Relaxed structures: La14InAl

One point defect at a time was put into La14InAl: Al interstitial; In interstitial. The perfect cell has 32 atoms. Its lattice was held, and the atoms relaxed.

La14InAl (P4/mmm), relaxed in r2SCAN:
{"group": "P4/mmm", "cell": {"a": 7.215, "c": 10.541}, "sites": [["Al", "1d", 0.5, 0.5, 0.5], ["In", "1b", 0, 0, 0.5], ["La", "1a", 0, 0, 0], ["La", "1c", 0.5, 0.5, 0], ["La", "2e", 0, 0.5, 0.5], ["La", "2f", 0, 0.5, 0], ["La", "8r", 0.2541, 0.2541, 0.2621]]}

La14InAl (P4/mmm), relaxed in PBEsol:
{"group": "P4/mmm", "cell": {"a": 7.082, "c": 10.147}, "sites": [["Al", "1d", 0.5, 0.5, 0.5], ["In", "1b", 0, 0, 0.5], ["La", "1a", 0, 0, 0], ["La", "1c", 0.5, 0.5, 0], ["La", "2e", 0, 0.5, 0.5], ["La", "2f", 0, 0.5, 0], ["La", "8r", 0.2534, 0.2534, 0.259]]}

A neutral Al interstitial in La14InAl (P4/mmm), 32-atom cell, relaxed in r2SCAN:
{"group": "I4/mmm", "cell": {"a": 10.203, "c": 21.083}, "sites": [["Al", "2a", 0, 0, 0], ["Al", "4e", 0, 0, 0.4384], ["In", "4c", 0, 0.5, 0], ["La", "4d", 0, 0.5, 0.25], ["La", "4e", 0, 0, 0.2637], ["La", "8f", 0.25, 0.25, 0.25], ["La", "8h", 0.2129, 0.2129, 0.5], ["La", "16n", 0, 0.2354, 0.1116], ["La", "16n", 0, 0.2789, 0.3744]]}

A neutral Al interstitial in La14InAl (P4/mmm), 32-atom cell, relaxed in PBEsol:
{"group": "I4/mmm", "cell": {"a": 10.015, "c": 20.294}, "sites": [["Al", "2a", 0, 0, 0], ["Al", "4e", 0, 0, 0.4374], ["In", "4c", 0, 0.5, 0], ["La", "4d", 0, 0.5, 0.25], ["La", "4e", 0, 0, 0.2608], ["La", "8f", 0.25, 0.25, 0.25], ["La", "8h", 0.2176, 0.2176, 0.5], ["La", "16n", 0, 0.2376, 0.1157], ["La", "16n", 0, 0.2783, 0.3731]]}

A neutral In interstitial in La14InAl (P4/mmm), 32-atom cell, relaxed in r2SCAN:
{"group": "I4mm", "cell": {"a": 10.203, "c": 21.083}, "sites": [["Al", "4b", 0, 0.5, 0.2524], ["In", "2a", 0, 0, 0.2062], ["In", "2a", 0, 0, 0.5206], ["In", "2a", 0, 0, 0.7547], ["La", "2a", 0, 0, 0.0157], ["La", "2a", 0, 0, 0.361], ["La", "4b", 0, 0.5, 0.0113], ["La", "8c", 0.2256, 0.2256, 0.2543], ["La", "8c", 0.2318, 0.2318, 0.5031], ["La", "8d", 0, 0.2426, 0.8728], ["La", "8d", 0, 0.2508, 0.642], ["La", "8d", 0, 0.2811, 0.1287], ["La", "8d", 0, 0.2995, 0.3777]]}

A neutral In interstitial in La14InAl (P4/mmm), 32-atom cell, relaxed in PBEsol:
{"group": "I4mm", "cell": {"a": 10.015, "c": 20.294}, "sites": [["Al", "4b", 0, 0.5, 0.2526], ["In", "2a", 0, 0, 0.2057], ["In", "2a", 0, 0, 0.5181], ["In", "2a", 0, 0, 0.7559], ["La", "2a", 0, 0, 0.013], ["La", "2a", 0, 0, 0.3592], ["La", "4b", 0, 0.5, 0.0128], ["La", "8c", 0.2309, 0.2309, 0.2549], ["La", "8c", 0.2353, 0.2353, 0.5031], ["La", "8d", 0, 0.2462, 0.8755], ["La", "8d", 0, 0.2476, 0.6379], ["La", "8d", 0, 0.28, 0.1289], ["La", "8d", 0, 0.296, 0.379]]}
